Tetragonal PbSiGe2 from first principles

This crystal was derived from SnSiGe2 (P-4m2; itself made from SiGe by substitution) by replacing Sn by Pb.

Our DFT code relaxed the cell in PBEsol, with our DFT code's soft PAW datasets, plane waves to 420 eV, Gaussian smearing of 0.1 eV. A copy was also relaxed with the machine-learned potential PET-MAD-S 1.6 and PW91 (VASP).

Computing times, on virtual CPUs of a shared Intel Xeon (Granite Rapids) server
Method | k-points | One run
PBEsol (our DFT code) | 9×9×7 | 52 s on 1 CPU
PW91 (VASP) | 9×9×7 | not given
SCAN (VASP) | 9×9×7 | not given
PET-MAD-S 1.6 | n/a | under 1 s on 1 CPU
One run is the wall time to compute the 4-atom cell from scratch, at fixed geometry with those k-points, plus any analysis of its bands, orbitals and charges, which differs between methods.

The density of states is a broadened average over interpolated bands, and can be 20% or more from the value at the Fermi level itself. The orbitals' densities at the program's own Fermi level add up to more than the PBEsol density of states. Two such values in three are over 10% too low, and some by half.

Property | Method and value
Formation energy (eV/atom) | PBEsol gives 0.223, PET-MAD-S 1.6 gives 0.191, PW91 gives 0.216
Volume per atom (Å³) | PBEsol gives 25.86, PET-MAD-S 1.6 gives 26.26, PW91 gives 27.04
Bulk modulus (GPa) | PBEsol gives 56, PET-MAD-S 1.6 gives 58
Density of states at E_F (states/eV per atom) | PBEsol gives 0.10, PW91 gives 0.11
Shear modulus (GPa) | PBEsol gives 29, PET-MAD-S 1.6 gives 28
Debye temperature from elasticity (K) | PBEsol gives 246, PET-MAD-S 1.6 gives 242
Highest phonon at Γ (cm⁻¹) | PBEsol gives 348, PET-MAD-S 1.6 gives 354

It has no band gap in PBEsol.

At 0 K, PBEsol finds no imaginary vibration at the zone centre. In PBEsol it is unstable against its elements.

The crystal is tetragonal (P-4m2). Its primitive cell in extended XYZ format, in Å:
4
Lattice="4.1473 0 0 0 4.1473 0 0 0 6.0139" pbc="T T T"
Si 2.074 2.074 3.007
Ge 2.074 0 4.313
Ge 0 2.074 1.701
Pb 0 0 0